Relaxed structures: Ta

Films of Ta with (001) faces were cut to different thicknesses. Each has the bulk's composition, and bare surfaces. The in-plane lattice was held at the bulk's, and all atoms relaxed.

The (001) surface of Ta (Im-3m), 6.6 Å film, relaxed in PBEsol (VASP):
4
Lattice="3.2831 0 0 0 3.2831 0 0 0 17.9246" pbc="T T F"
Ta 1.642 1.642 6.638
Ta 0 0 8.137
Ta 1.642 1.642 9.788
Ta 0 0 11.286

The (001) surface of Ta (Im-3m), 16.4 Å film, relaxed in PBEsol (VASP):
10
Lattice="3.2831 0 0 0 3.2831 0 0 0 27.7737" pbc="T T F"
Ta 1.642 1.642 6.66
Ta 0 0 8.109
Ta 1.642 1.642 9.744
Ta 0 0 11.426
Ta 1.642 1.642 13.058
Ta 0 0 14.716
Ta 1.642 1.642 16.348
Ta 0 0 18.03
Ta 1.642 1.642 19.665
Ta 0 0 21.114

The (001) surface of Ta (Im-3m), 21.3 Å film, relaxed in PBEsol (VASP):
13
Lattice="3.2831 0 0 0 3.2831 0 0 0 32.6983" pbc="T T F"
Ta 1.642 1.642 6.67
Ta 0 0 8.112
Ta 1.642 1.642 9.745
Ta 0 0 11.433
Ta 1.642 1.642 13.057
Ta 0 0 14.702
Ta 1.642 1.642 16.349
Ta 0 0 17.996
Ta 1.642 1.642 19.641
Ta 0 0 21.266
Ta 1.642 1.642 22.953
Ta 0 0 24.586
Ta 1.642 1.642 26.028
